Computed properties of HfTa2MoO6 (R3)

This crystal was modelled from HfV2MoO6 (P1) by replacing V by Ta.

How was it computed?
The geometry is from r2SCAN (our DFT code, 500 eV cutoff) under symmetry constraints. Values from PBEsol (our DFT code) follow a separate relaxation.

Computing times, on virtual CPUs of a shared Intel Xeon server
Method | k-points | One run
r2SCAN (our DFT code) | 7×7×7 | 3 min on 6 CPUs
PBEsol (our DFT code) | 7×7×7 | 3 min on 2 CPUs
MS-PBEl (VASP) | 7×7×7 | not given
r2SCAN+D3(BJ) (our DFT code) | 7×7×7 | 2.7 min on 2 CPUs
One run is the wall time to compute the 10-atom cell from scratch, at fixed geometry with those k-points, plus any analysis of its bands, orbitals and charges, which differs between methods.

A machine-learned potential finds that this structure, once disturbed, distorts and gains at least 79 meV per atom. r2SCAN tends to overstate a metal's moments. r2SCAN often misses the gap of magnetic compounds like this one. The density of states is a broadened average over interpolated bands, and can be 20% or more from the value at the Fermi level itself. The spins were started parallel, and another order may lie lower.

What does the calculation predict?
Formation energy (eV/atom): r2SCAN gives −2.337
Spin moment per atom (μB): r2SCAN gives 0.20, PBEsol gives 0.13
Volume per atom (Å³): r2SCAN gives 11.70
Density of states at E_F (states/eV per atom): r2SCAN gives 0.12, PBEsol gives 0.50

It has no band gap in r2SCAN. In VASP, PBEsol converged to another spin state. Local-orbital PBEsol in the program SIESTA disagrees on the density of states at E_F, giving 0.68 states/eV per atom. VdW-DF-cx in the program VASP disagrees on the density of states at E_F, giving 0.68 states/eV per atom. The hybrid HSE06 in our DFT code has no result, as its electronic state failed the program's own checks. The hybrid HISS in our DFT code has no result, as its electronic state failed the program's own checks.

What is known of its stability?
At 0 K, r2SCAN finds it unstable, with imaginary vibration at the zone centre (down to 110i cm⁻¹), though PBEsol finds no imaginary vibration at the zone centre.

Where are the atoms?
Trigonal, R3 (No. 146, hexagonal axes), with a = 5.015 Å, c = 16.124 Å
O 9b (0.0108, 0.3329, 0.2719), 9b (0.3236, 0.3109, 0.1011)
Ta 3a (0, 0, 0.6913), 3a (0, 0, 0.1910)
Mo 3a (0, 0, 0.5158)
Hf 3a (0, 0, 0.0096)